Relaxed structures: Mo2Cr2CN3

Biaxial strain was applied to Mo2Cr2CN3 in the (10-10) plane. Positive strain is tensile. Indices refer to the conventional cell of the ordered crystal (P3m1). The atoms and the rest of the lattice relaxed, so that the only stress is the imposed one.

Mo2Cr2CN3 (P3m1), relaxed in PBE (VASP) (doubtful):
{"group": "P3m1", "cell": {"a": 2.805, "c": 10.836}, "sites": [["C", "1b", "1/3", "2/3", 0.1429], ["Cr", "1a", 0, 0, 0.2584], ["Cr", "1a", 0, 0, 0.4924], ["Mo", "1a", 0, 0, 0.009], ["Mo", "1a", 0, 0, 0.7406], ["N", "1b", "1/3", "2/3", 0.3771], ["N", "1c", "2/3", "1/3", 0.6122], ["N", "1c", "2/3", "1/3", 0.8674]]}

Mo2Cr2CN3 (P3m1), +0.5% biaxial strain in the (10-10) plane, relaxed in PBE (VASP) (doubtful):
{"group": "Cm", "cell": {"a": 4.845, "b": 2.819, "c": 10.89, "beta": 90.0}, "sites": [["C", "2a", 0.1656, 0.5, 0.8572], ["Cr", "2a", 0.4995, 0.5, 0.7417], ["Cr", "2a", 0.5, 0.5, 0.5077], ["Mo", "2a", 0, 0, 0.991], ["Mo", "2a", 0.0003, 0, 0.2594], ["N", "2a", 0.1665, 0.5, 0.6228], ["N", "2a", 0.334, 0, 0.3874], ["N", "2a", 0.3341, 0, 0.1328]]}

Mo2Cr2CN3 (P3m1), +1% biaxial strain in the (10-10) plane, relaxed in PBE (VASP) (doubtful):
{"group": "Cm", "cell": {"a": 4.831, "b": 2.833, "c": 10.944, "beta": 90.01}, "sites": [["C", "2a", 0.1646, 0.5, 0.8573], ["Cr", "2a", 0, 0, 0.5078], ["Cr", "2a", 0.499, 0.5, 0.7418], ["Mo", "2a", 0, 0, 0.9909], ["Mo", "2a", 0.0006, 0, 0.2593], ["N", "2a", 0.1665, 0.5, 0.6228], ["N", "2a", 0.3346, 0, 0.3871], ["N", "2a", 0.3348, 0, 0.133]]}

Mo2Cr2CN3 (P3m1), +1.5% biaxial strain in the (10-10) plane, relaxed in PBE (VASP) (doubtful):
{"group": "Cm", "cell": {"a": 4.818, "b": 2.847, "c": 10.998, "beta": 90.02}, "sites": [["C", "2a", 0.1636, 0.5, 0.8573], ["Cr", "2a", 0.0001, 0, 0.5079], ["Cr", "2a", 0.4985, 0.5, 0.742], ["Mo", "2a", 0.0001, 0, 0.9908], ["Mo", "2a", 0.0009, 0, 0.2593], ["N", "2a", 0.1665, 0.5, 0.6227], ["N", "2a", 0.3351, 0, 0.3867], ["N", "2a", 0.3354, 0, 0.1333]]}

Mo2Cr2CN3 (P3m1), +1.5% biaxial strain in the (10-10) plane, other dimensions held, relaxed in PBE (VASP) (doubtful):
{"group": "Cm", "cell": {"a": 4.859, "b": 2.847, "c": 10.998, "beta": 90.0}, "sites": [["C", "2a", 0.1647, 0.5, 0.1425], ["Cr", "2a", 0.0001, 0, 0.4921], ["Cr", "2a", 0.499, 0.5, 0.2579], ["Mo", "2a", 0, 0, 0.0092], ["Mo", "2a", 0.0005, 0, 0.7407], ["N", "2a", 0.1666, 0.5, 0.3775], ["N", "2a", 0.3344, 0, 0.6135], ["N", "2a", 0.3346, 0, 0.8666]]}
